Relaxed structures: NaAlPO4F

In NaAlPO4F, one P atom in 4 was replaced by Si, Ge or As. All runs used one cell of 32 atoms, in which the atoms and the lattice relaxed.

NaAlPO4F (C2/c), relaxed in HSE06:
{"group": "C2/c", "cell": {"a": 6.441, "b": 8.23, "c": 6.914, "beta": 115.63}, "sites": [["Al", "4a", 0, 0, 0], ["F", "4e", 0, 0.0692, 0.25], ["Na", "4e", 0, 0.3317, 0.25], ["O", "8f", 0.0922, 0.2095, 0.6212], ["O", "8f", 0.1918, 0.4299, 0.8999], ["P", "4e", 0, 0.3171, 0.75]]}

NaAlPO4F (C2/c), relaxed in PBEsol:
{"group": "C2/c", "cell": {"a": 6.435, "b": 8.253, "c": 6.911, "beta": 115.55}, "sites": [["Al", "4a", 0, 0, 0], ["F", "4e", 0, 0.0706, 0.25], ["Na", "4e", 0, 0.3329, 0.25], ["O", "8f", 0.0956, 0.2087, 0.6219], ["O", "8f", 0.1918, 0.4295, 0.9029], ["P", "4e", 0, 0.3162, 0.75]]}

NaAlPO4F (C2/c), relaxed in r2SCAN:
{"group": "C2/c", "cell": {"a": 6.413, "b": 8.228, "c": 6.879, "beta": 115.46}, "sites": [["Al", "4a", 0, 0, 0], ["F", "4e", 0, 0.07, 0.25], ["Na", "4e", 0, 0.332, 0.25], ["O", "8f", 0.0948, 0.2095, 0.6218], ["O", "8f", 0.1915, 0.43, 0.9027], ["P", "4e", 0, 0.3172, 0.75]]}

NaAlPO4F (C2/c), relaxed in r2SCAN+rVV10:
{"group": "C2/c", "cell": {"a": 6.381, "b": 8.214, "c": 6.844, "beta": 115.33}, "sites": [["Al", "4a", 0, 0, 0], ["F", "4e", 0, 0.0707, 0.25], ["Na", "4e", 0, 0.3324, 0.25], ["O", "8f", 0.0968, 0.2094, 0.6222], ["O", "8f", 0.1912, 0.4299, 0.9048], ["P", "4e", 0, 0.3172, 0.75]]}

Si substituting for P in NaAlPO4F (C2/c), 1 in 4, spin-polarized, relaxed in HSE06:
32
Lattice="6.4749 0 -0.0372 -0.2125 -4.1607 -6.2357 -0.2125 4.1607 -6.2357" pbc="T T T"
F 5.285 -0.572 -10.927
O 2.863 -0.625 -10.019
Al 4.525 -0.051 -9.374
O -0.224 0.535 -8.736
O 1.597 2.5 -8.651
O 4.777 -1.739 -8.602
P 3.781 -2.627 -7.818
Na 0.544 -1.455 -7.799
F 3.781 0.551 -7.818
Si 0.544 1.643 -7.799
Na 3.781 2.765 -7.818
O 2.785 -1.739 -7.034
O 5.965 2.5 -6.984
O 4.549 -3.54 -6.862
O 1.312 0.535 -6.862
Al 6.234 -4.156 -6.273
Al 3.038 -0.051 -6.261
O 4.699 -0.625 -5.617
O 3.177 1.722 -5.554
O 1.462 3.588 -5.602
O 0.02 -2.421 -5.474
Na 5.52 1.403 -4.782
P 5.53 -1.533 -4.696
F 2.277 -0.572 -4.709
P 2.245 2.628 -4.704
Na 2.255 -2.758 -4.618
O 1.28 1.74 -3.889
O 4.598 -2.438 -3.846
O 6.313 -0.572 -3.798
Al 1.541 0.004 -3.127
O 3.226 0.62 -2.538
F 0.756 0.58 -1.564

Si substituting for P in NaAlPO4F (C2/c), 1 in 4, spin-polarized, relaxed in PBEsol:
32
Lattice="6.4731 0 -0.023 -0.2262 -4.1611 -6.2543 -0.2262 4.1611 -6.2543" pbc="T T T"
F 5.242 -0.578 -10.967
O 2.829 -0.608 -10.014
Al 4.526 -0.027 -9.39
O -0.279 0.535 -8.795
O 1.568 2.48 -8.684
O 4.762 -1.744 -8.633
P 3.763 -2.627 -7.832
Na 0.526 -1.415 -7.821
F 3.763 0.565 -7.832
Si 0.526 1.574 -7.821
Na 3.763 2.76 -7.832
O 2.764 -1.744 -7.031
O 5.958 2.48 -6.98
O 4.535 -3.554 -6.874
O 1.332 0.535 -6.847
Al 3 -0.027 -6.274
O 4.697 -0.608 -5.65
O 1.461 3.59 -5.621
O 0.015 -2.426 -5.498
O 3.21 1.737 -5.536
Na 5.526 1.404 -4.794
P 5.509 -1.531 -4.712
F 2.284 -0.578 -4.698
P 2.243 2.63 -4.698
Na 2.226 -2.757 -4.616
O 4.542 -2.424 -3.875
O 1.264 1.736 -3.889
O 6.292 -0.571 -3.789
Al 1.527 -0.003 -3.129
O 3.217 0.607 -2.536
F 0.753 0.591 -1.566
Al 6.451 -0.003 -0.027

Si substituting for P in NaAlPO4F (C2/c), 1 in 4, spin-polarized, relaxed in r2SCAN:
32
Lattice="6.4496 0 -0.0178 -0.2303 -4.1503 -6.2264 -0.2303 4.1503 -6.2264" pbc="T T T"
F 5.218 -0.574 -10.908
O 2.81 -0.607 -9.972
Al 4.492 -0.036 -9.345
O -0.274 0.531 -8.751
O 4.738 -1.742 -8.585
O 1.559 2.472 -8.64
P 3.743 -2.627 -7.794
Na 0.518 -1.43 -7.785
F 3.743 0.559 -7.794
Si 0.518 1.583 -7.785
Na 3.743 2.752 -7.794
O 2.748 -1.742 -7.003
O 5.927 2.472 -6.948
O 4.508 -3.544 -6.834
O 1.311 0.531 -6.819
Al 2.995 -0.036 -6.243
O 4.677 -0.607 -5.617
O 1.448 3.585 -5.596
O 0.013 -2.412 -5.472
O 3.178 1.733 -5.516
P 5.492 -1.519 -4.683
F 2.268 -0.574 -4.68
Na 5.488 1.404 -4.75
P 2.225 2.631 -4.678
Na 2.229 -2.746 -4.612
O 1.254 1.738 -3.872
O 4.538 -2.417 -3.846
O 6.268 -0.565 -3.765
Al 1.522 -0.002 -3.115
O 3.208 0.606 -2.528
F 0.749 0.582 -1.559
Al 6.425 -0.002 -0.021

Si substituting for P in NaAlPO4F (C2/c), 1 in 4, spin-polarized, relaxed in r2SCAN+rVV10:
32
Lattice="6.4158 0 -0.0104 -0.2362 -4.143 -6.2018 -0.2362 4.143 -6.2018" pbc="T T T"
F 5.177 -0.579 -10.86
O 2.775 -0.606 -9.914
Al 4.457 -0.034 -9.304
O -0.272 0.529 -8.731
O 1.553 2.468 -8.6
O 4.715 -1.737 -8.542
P 3.715 -2.621 -7.759
Na 0.507 -1.424 -7.754
F 3.715 0.564 -7.759
Si 0.507 1.58 -7.754
Na 3.715 2.751 -7.759
O 2.714 -1.737 -6.975
O 5.876 2.468 -6.917
O 4.469 -3.537 -6.789
O 1.286 0.529 -6.776
Al 2.972 -0.034 -6.214
O 4.654 -0.606 -5.603
O 1.442 3.579 -5.584
O 3.167 1.729 -5.486
O 0.018 -2.409 -5.449
P 5.458 -1.517 -4.66
F 2.253 -0.579 -4.658
Na 5.449 1.398 -4.72
P 2.207 2.626 -4.656
Na 2.217 -2.745 -4.596
O 1.231 1.734 -3.857
O 4.499 -2.414 -3.829
O 6.224 -0.564 -3.732
Al 1.51 -0.002 -3.101
O 3.197 0.606 -2.527
F 0.743 0.585 -1.552
Al 6.392 -0.002 -0.013

Ge substituting for P in NaAlPO4F (C2/c), 1 in 4, spin-polarized, relaxed in HSE06:
32
Lattice="6.5097 0 -0.0498 -0.2016 -4.1885 -6.2579 -0.2016 4.1885 -6.2579" pbc="T T T"
F 5.3 -0.566 -10.981
O 2.88 -0.624 -10.074
Al 4.547 -0.054 -9.423
O -0.203 0.455 -8.837
O 4.805 -1.74 -8.648
P 3.817 -2.625 -7.853
F 3.817 0.556 -7.853
Na 3.817 2.805 -7.853
Na 0.562 -1.494 -7.829
Ge 0.562 1.687 -7.829
O 2.828 -1.74 -7.059
O 5.904 2.551 -6.97
O 4.587 -3.533 -6.898
O 1.326 0.455 -6.82
Al 6.254 -4.168 -6.293
Al 3.086 -0.054 -6.284
O 4.754 -0.624 -5.633
O 3.192 1.736 -5.575
O 1.454 3.583 -5.635
O 0.028 -2.443 -5.491
Na 5.544 1.419 -4.771
Na 2.29 -2.769 -4.678
P 5.579 -1.548 -4.72
F 2.333 -0.566 -4.726
P 2.256 2.641 -4.729
O 4.642 -2.453 -3.874
O 1.297 1.746 -3.908
O 6.38 -0.606 -3.814
Al 1.58 0.021 -3.156
O 3.247 0.656 -2.551
O 1.931 -1.637 -2.479
F 0.763 0.555 -1.571

Ge substituting for P in NaAlPO4F (C2/c), 1 in 4, spin-polarized, relaxed in PBEsol:
32
Lattice="6.5138 0 -0.027 -0.2238 -4.1861 -6.2814 -0.2238 4.1861 -6.2814" pbc="T T T"
F 5.229 -0.57 -11.035
O 2.83 -0.598 -10.072
Al 4.534 -0.024 -9.449
O -0.271 0.442 -8.913
O 1.686 2.527 -8.768
O 4.773 -1.746 -8.694
P 3.791 -2.624 -7.869
Na 0.534 -1.454 -7.855
F 3.791 0.569 -7.869
Ge 0.534 1.594 -7.855
Na 3.791 2.793 -7.869
O 2.81 -1.746 -7.044
O 5.896 2.527 -6.97
O 4.577 -3.547 -6.921
O 1.34 0.442 -6.797
Al 6.248 -4.177 -6.301
Al 3.049 -0.024 -6.288
O 4.753 -0.598 -5.665
O 3.22 1.759 -5.558
O 1.439 3.587 -5.644
O 0.012 -2.444 -5.528
Na 5.559 1.423 -4.783
Na 2.248 -2.764 -4.673
P 5.559 -1.539 -4.735
F 2.354 -0.57 -4.702
P 2.247 2.647 -4.721
O 4.587 -2.428 -3.898
O 1.28 1.742 -3.901
O 6.367 -0.599 -3.812
Al 1.558 0.009 -3.155
O 3.229 0.639 -2.535
F 0.758 0.565 -1.574

Ge substituting for P in NaAlPO4F (C2/c), 1 in 4, spin-polarized, relaxed in r2SCAN:
32
Lattice="6.4871 0 -0.0254 -0.2243 -4.1771 -6.2519 -0.2243 4.1771 -6.2519" pbc="T T T"
F 5.217 -0.568 -10.97
O 2.817 -0.604 -10.027
Al 4.503 -0.039 -9.4
O -0.264 0.446 -8.861
O 1.682 2.523 -8.725
O 4.759 -1.744 -8.636
P 3.774 -2.626 -7.831
Na 0.53 -1.47 -7.818
F 3.774 0.564 -7.831
Ge 0.53 1.618 -7.818
Na 3.774 2.789 -7.831
O 2.789 -1.744 -7.026
O 4.546 -3.537 -6.874
O 5.866 2.523 -6.936
O 1.325 0.446 -6.775
Al 6.216 -4.165 -6.267
Al 3.045 -0.039 -6.261
O 4.731 -0.604 -5.634
O 1.434 3.585 -5.622
O 0.017 -2.432 -5.496
O 3.186 1.75 -5.54
Na 2.259 -2.756 -4.671
P 5.543 -1.531 -4.707
F 2.331 -0.568 -4.691
Na 5.514 1.421 -4.739
P 2.229 2.647 -4.702
O 4.586 -2.427 -3.869
O 1.268 1.745 -3.888
O 6.338 -0.592 -3.787
Al 1.556 0.012 -3.142
O 3.226 0.64 -2.536
F 0.755 0.558 -1.566

Ge substituting for P in NaAlPO4F (C2/c), 1 in 4, spin-polarized, relaxed in r2SCAN+rVV10:
32
Lattice="6.4505 0 -0.017 -0.2311 -4.1696 -6.2264 -0.2311 4.1696 -6.2264" pbc="T T T"
F 5.174 -0.573 -10.918
O 2.782 -0.604 -9.97
Al 4.466 -0.038 -9.355
O -0.261 0.445 -8.839
O 1.672 2.519 -8.686
O 4.735 -1.739 -8.588
P 3.743 -2.62 -7.794
Na 0.517 -1.464 -7.785
F 3.743 0.569 -7.794
Ge 0.517 1.616 -7.785
Na 3.743 2.788 -7.794
O 2.751 -1.739 -6.999
O 5.813 2.519 -6.901
O 4.5 -3.53 -6.824
O 1.296 0.445 -6.732
Al 6.174 -4.157 -6.233
Al 3.019 -0.038 -6.232
O 4.704 -0.604 -5.618
O 1.428 3.579 -5.611
O 0.022 -2.428 -5.471
O 3.172 1.745 -5.512
Na 2.246 -2.756 -4.652
P 5.506 -1.528 -4.681
F 2.311 -0.573 -4.67
Na 5.47 1.414 -4.709
P 2.211 2.641 -4.68
O 1.244 1.742 -3.873
O 4.545 -2.425 -3.849
O 6.288 -0.59 -3.75
Al 1.542 0.013 -3.128
O 3.216 0.64 -2.537
F 0.749 0.562 -1.559

As substituting for P in NaAlPO4F (C2/c), 1 in 4, relaxed in HSE06:
32
Lattice="6.4879 0 -0.0101 -0.2392 -4.1482 -6.2619 -0.2392 4.1482 -6.2619" pbc="T T T"
F 5.207 -0.566 -10.987
O 2.782 -0.568 -10.042
Al 4.476 -0.004 -9.419
O -0.293 0.475 -8.858
O 4.716 -1.73 -8.659
O 1.61 2.46 -8.687
P 3.756 -2.612 -7.834
Na 0.512 -1.434 -7.829
F 3.756 0.575 -7.834
As 0.512 1.519 -7.829
Na 3.756 2.774 -7.834
O 2.796 -1.73 -7.008
O 5.901 2.46 -6.98
O 4.554 -3.534 -6.907
O 1.317 0.475 -6.799
Al 6.221 -4.129 -6.262
Al 3.036 -0.004 -6.248
O 4.73 -0.568 -5.625
O 1.429 3.538 -5.644
O -0.01 -2.412 -5.506
O 3.225 1.748 -5.504
Na 2.265 -2.743 -4.751
P 5.512 -1.518 -4.701
F 2.305 -0.566 -4.68
Na 5.486 1.405 -4.655
P 2.239 2.63 -4.704
O 4.526 -2.401 -3.902
O 1.273 1.736 -3.89
O 6.322 -0.61 -3.762
Al 1.53 0.02 -3.144
O 3.197 0.614 -2.498
F 0.751 0.551 -1.567

As substituting for P in NaAlPO4F (C2/c), 1 in 4, relaxed in PBEsol:
32
Lattice="6.4811 0 -0.0062 -0.2427 -4.16 -6.2615 -0.2427 4.16 -6.2615" pbc="T T T"
F 5.194 -0.579 -10.983
O 2.764 -0.573 -10.022
Al 4.465 -0.003 -9.415
O -0.283 0.477 -8.884
O 4.727 -1.726 -8.65
O 1.629 2.473 -8.685
P 3.747 -2.611 -7.831
Na 0.507 -1.428 -7.828
F 3.747 0.589 -7.831
As 0.507 1.531 -7.828
Na 3.747 2.793 -7.831
O 2.767 -1.726 -7.011
O 5.865 2.473 -6.977
O 4.536 -3.54 -6.884
O 1.296 0.477 -6.772
Al 6.212 -4.14 -6.257
Al 3.03 -0.003 -6.247
O 1.432 3.544 -5.662
O 4.73 -0.573 -5.639
O 0.007 -2.425 -5.502
O 3.238 1.745 -5.498
Na 2.259 -2.761 -4.747
P 5.503 -1.53 -4.697
F 2.301 -0.579 -4.679
Na 5.478 1.399 -4.653
P 2.234 2.63 -4.703
O 4.499 -2.415 -3.902
O 1.249 1.735 -3.892
O 6.306 -0.616 -3.738
Al 1.525 0.02 -3.143
O 3.201 0.62 -2.516
F 0.749 0.563 -1.566

As substituting for P in NaAlPO4F (C2/c), 1 in 4, relaxed in r2SCAN:
32
Lattice="6.458 0 0.0016 -0.2494 -4.1472 -6.2391 -0.2494 4.1472 -6.2391" pbc="T T T"
F 5.162 -0.573 -10.937
O 2.741 -0.568 -9.982
Al 4.438 -0.004 -9.376
O -0.295 0.473 -8.848
O 1.604 2.459 -8.652
O 4.696 -1.728 -8.613
P 3.725 -2.612 -7.798
Na 0.496 -1.431 -7.799
F 3.725 0.582 -7.798
As 0.496 1.517 -7.799
Na 3.725 2.777 -7.798
O 2.753 -1.728 -6.982
O 4.51 -3.534 -6.855
O 5.845 2.459 -6.944
O 1.286 0.473 -6.75
Al 6.182 -4.127 -6.227
Al 3.011 -0.004 -6.22
O 4.708 -0.568 -5.614
O 1.422 3.54 -5.635
O -0.004 -2.412 -5.483
O 3.216 1.747 -5.474
Na 2.246 -2.746 -4.727
P 5.478 -1.517 -4.675
F 2.287 -0.573 -4.659
P 2.22 2.63 -4.682
Na 5.452 1.402 -4.63
O 4.483 -2.4 -3.883
O 1.244 1.736 -3.875
O 6.277 -0.607 -3.722
Al 1.516 0.02 -3.13
O 3.189 0.613 -2.502
F 0.745 0.557 -1.56

As substituting for P in NaAlPO4F (C2/c), 1 in 4, relaxed in r2SCAN+rVV10:
32
Lattice="6.4254 0 0.0093 -0.2555 -4.1396 -6.2142 -0.2555 4.1396 -6.2142" pbc="T T T"
F 5.122 -0.578 -10.886
O 2.708 -0.567 -9.925
Al 4.405 -0.004 -9.332
O -0.294 0.474 -8.827
O 4.675 -1.724 -8.569
O 1.596 2.455 -8.614
P 3.696 -2.606 -7.762
Na 0.484 -1.425 -7.767
F 3.696 0.588 -7.762
As 0.484 1.514 -7.767
Na 3.696 2.776 -7.762
O 2.718 -1.724 -6.955
O 5.797 2.455 -6.91
O 4.47 -3.527 -6.808
O 1.261 0.474 -6.706
Al 6.144 -4.12 -6.194
Al 2.988 -0.004 -6.192
O 4.685 -0.567 -5.599
O 1.416 3.533 -5.623
O 0.001 -2.408 -5.46
O 3.203 1.743 -5.446
Na 2.23 -2.745 -4.705
P 5.445 -1.515 -4.65
P 2.203 2.625 -4.66
F 2.271 -0.578 -4.638
Na 5.418 1.395 -4.605
O 4.445 -2.397 -3.864
O 1.222 1.732 -3.859
O 6.233 -0.606 -3.687
Al 1.504 0.019 -3.116
O 3.178 0.612 -2.502
F 0.739 0.561 -1.552
